Computed properties of Li3Ag3Sn2 (Pmmm)

The starting structure is that of Li3Ag3Ge2 (Pmmm), with Ge replaced by Sn.

How was it computed?
We optimised the atoms and lattice with plane-wave PBEsol in VASP, keeping the symmetry. For comparison we relaxed it with the machine-learned potential PET-OMAD-S.

Computing times, on virtual CPUs of a shared server
Method | k-points | One run
PBEsol (VASP) | 9×8×5 | not given
rSCAN (GPAW) | 9×8×5 | 2.4 min on 8 CPUs
PET-OMAD-S | n/a | under 1 s on 1 CPU
One run is the wall time to compute the 8-atom cell from scratch, at fixed geometry with those k-points, plus any analysis of its bands, orbitals and charges, which differs between methods.

The density of states is a broadened average over interpolated bands, and can be 20% or more from the value at the Fermi level itself. PBEsol: This metal's shear constants change too much with the k-mesh or smearing to give. The k-mesh alone can make changes of about 3% in the density of states, so its trend here is hardly resolved.

Where are the atoms?
The crystal is orthorhombic (Pmmm). Its primitive cell in JSON:
{"lattice_angstrom": [[4.0728, 0.0, 0.0], [0.0, 4.2076, 0.0], [0.0, 0.0, 8.1266]], "species": ["Li", "Li", "Li", "Ag", "Ag", "Ag", "Sn", "Sn"], "fractional": [[0.5, 0.5, 0.7418], [0.5, 0.5, 0.2582], [0.5, 0.0, 0.0], [0.5, 0.0, 0.5], [0.0, 0.5, 0.0], [0.0, 0.5, 0.5], [0.0, 0.0, 0.7501], [0.0, 0.0, 0.2499]]}

What does the calculation predict?
Formation energy (eV/atom): PBEsol gives −0.264, PET-OMAD-S gives −0.265
Bulk modulus (GPa): PBEsol gives 51, PET-OMAD-S gives 43
Density of states within 0.4 eV of E_F (states/eV per atom): PBEsol gives 0.32

What is known of its stability?
At 0 K, PBEsol finds no imaginary vibration at the zone centre.